Relaxed structures: V3S4

Films of V3S4 with (0001) faces were cut to different thicknesses. Each has the bulk's composition, and bare surfaces. The in-plane lattice was held at the bulk's, and all atoms relaxed.

The (0001) surface of V3S4 (P63/m), 4.8 Å film, relaxed in r2SCAN (VASP):
21
Lattice="9.0869 0 0 -4.5435 7.8695 0 0 0 16.1922" pbc="T T F"
S -1.356 3.217 6.107
S 2.436 5.086 6.107
S -1.079 7.436 6.107
S 4.543 2.623 6.532
V 0.803 3.645 6.864
V -1.788 5.351 6.864
V 0.985 6.742 6.864
S 6.473 0.513 8.096
V 4.128 0.952 8.096
S 1.751 2.007 8.096
V 6.199 3.099 8.096
V 3.304 3.819 8.096
S 0 5.246 8.096
S 5.406 5.35 8.096
V 0.803 3.645 9.328
V -1.788 5.351 9.328
V 0.985 6.742 9.328
S 4.543 2.623 9.66
S -1.356 3.217 10.085
S 2.436 5.086 10.085
S -1.079 7.436 10.085

The (0001) surface of V3S4 (P63/m), 4.8 Å film, relaxed in PBEsol (Quantum ESPRESSO):
21
Lattice="8.9466 0 0 -4.4733 7.748 0 0 0 16.1922" pbc="T T F"
S -1.375 3.15 6.111
S 2.433 4.982 6.111
S -1.058 7.364 6.111
S 4.473 2.583 6.519
V 0.754 3.596 6.846
V -1.736 5.296 6.846
V 0.981 6.603 6.846
S 6.351 0.507 8.096
V 4.043 0.956 8.096
S 1.737 1.994 8.096
V 6.097 3.023 8.096
V 3.28 3.768 8.096
S 0 5.165 8.096
S 5.332 5.246 8.096
V 0.754 3.596 9.346
V -1.736 5.296 9.346
V 0.981 6.603 9.346
S 4.473 2.583 9.674
S -1.375 3.15 10.081
S 2.433 4.982 10.081
S -1.058 7.364 10.081

The (0001) surface of V3S4 (P63/m), 6.4 Å film, relaxed in r2SCAN (VASP):
28
Lattice="9.0869 0 0 -4.5435 7.8695 0 0 0 17.7883" pbc="T T F"
S -1.238 3.158 6.059
S 2.428 5.218 6.059
S -1.19 7.363 6.059
S 4.543 2.623 6.29
V 0.796 3.862 6.87
V -1.597 5.249 6.87
V 0.801 6.628 6.87
V 3.913 1.01 7.921
V 6.256 2.884 7.921
V 3.462 3.976 7.921
S 6.163 0.38 8.166
S 1.792 2.342 8.166
S 5.676 5.147 8.166
S 0 5.246 8.343
S 4.543 2.623 9.445
S -1.133 2.723 9.623
S 2.752 5.527 9.623
S -1.619 7.489 9.623
V 1.082 3.894 9.868
V -1.712 4.986 9.868
V 0.63 6.859 9.868
V 3.742 1.241 10.919
V 6.141 2.62 10.919
V 3.747 4.008 10.919
S 0 5.246 11.499
S 5.733 0.506 11.729
S 2.115 2.651 11.729
S 5.782 4.712 11.729

The (0001) surface of V3S4 (P63/m), 6.4 Å film, relaxed in PBEsol (Quantum ESPRESSO):
28
Lattice="8.9466 0 0 -4.4733 7.748 0 0 0 17.7883" pbc="T T F"
S -1.211 3.03 6.15
S 2.455 5.184 6.15
S -1.244 7.282 6.15
S 4.473 2.583 6.348
V 0.822 3.799 6.862
V -1.594 5.137 6.862
V 0.772 6.56 6.862
V 3.839 0.994 7.984
V 6.166 2.828 7.984
V 3.415 3.926 7.984
S 6.091 0.401 8.157
S 1.775 2.272 8.157
S 5.554 5.075 8.157
S 0 5.165 8.308
S 4.473 2.583 9.481
S -1.08 2.673 9.632
S 2.698 5.476 9.632
S -1.618 7.347 9.632
V 1.059 3.822 9.804
V -1.693 4.92 9.804
V 0.634 6.754 9.804
V 3.701 1.188 10.927
V 6.067 2.611 10.927
V 3.652 3.949 10.927
S 0 5.165 11.44
S 5.717 0.466 11.638
S 2.019 2.564 11.638
S 5.684 4.718 11.638

The (0001) surface of V3S4 (P63/m), 8.0 Å film, relaxed in r2SCAN (VASP):
35
Lattice="9.0869 0 0 -4.5435 7.8695 0 0 0 19.3844" pbc="T T F"
S -1.271 3.14 6.107
S 2.46 5.199 6.107
S -1.189 7.4 6.107
S 4.543 2.623 6.397
V 0.809 3.823 6.807
V -1.637 5.257 6.807
V 0.828 6.659 6.807
S 6.275 0.438 8.022
S 1.785 2.217 8.022
S 5.57 5.215 8.022
V 4.015 1.03 8.052
V 6.187 2.962 8.052
V 3.428 3.877 8.052
S 0 5.246 8.23
S 4.543 2.623 9.692
S -1.212 2.815 9.692
V 1.11 3.703 9.692
V -1.891 5.057 9.692
S 2.712 5.413 9.692
V 0.782 6.979 9.692
S -1.5 7.512 9.692
S 0 5.246 11.154
V 4.015 1.03 11.332
V 6.187 2.962 11.332
V 3.428 3.877 11.332
S 6.275 0.438 11.363
S 1.785 2.217 11.363
S 5.57 5.215 11.363
V 0.809 3.823 12.577
V -1.637 5.257 12.577
V 0.828 6.659 12.577
S 4.543 2.623 12.987
S -1.271 3.14 13.277
S 2.46 5.199 13.277
S -1.189 7.4 13.277

The (0001) surface of V3S4 (P63/m), 8.0 Å film, relaxed in PBEsol (Quantum ESPRESSO):
35
Lattice="8.9466 0 0 -4.4733 7.748 0 0 0 19.3844" pbc="T T F"
S -1.238 3.005 6.219
S 2.489 5.173 6.219
S -1.252 7.317 6.219
S 4.473 2.583 6.416
V 0.832 3.772 6.817
V -1.623 5.141 6.817
V 0.79 6.583 6.817
S 6.177 0.449 8.05
V 3.932 1.012 8.074
S 1.774 2.174 8.05
V 6.104 2.899 8.074
V 3.384 3.837 8.074
S 5.469 5.125 8.05
S 0 5.165 8.234
S 4.473 2.583 9.692
S -1.166 2.753 9.692
V 1.078 3.661 9.692
V -1.842 4.984 9.692
S 2.672 5.362 9.692
V 0.764 6.851 9.692
S -1.506 7.381 9.692
S 0 5.165 11.15
S 6.177 0.449 11.334
V 3.932 1.012 11.31
S 1.774 2.174 11.334
V 6.104 2.899 11.31
V 3.384 3.837 11.31
S 5.469 5.125 11.334
V 0.832 3.772 12.567
V -1.623 5.141 12.567
V 0.79 6.583 12.567
S 4.473 2.583 12.969
S -1.238 3.005 13.165
S 2.489 5.173 13.165
S -1.252 7.317 13.165
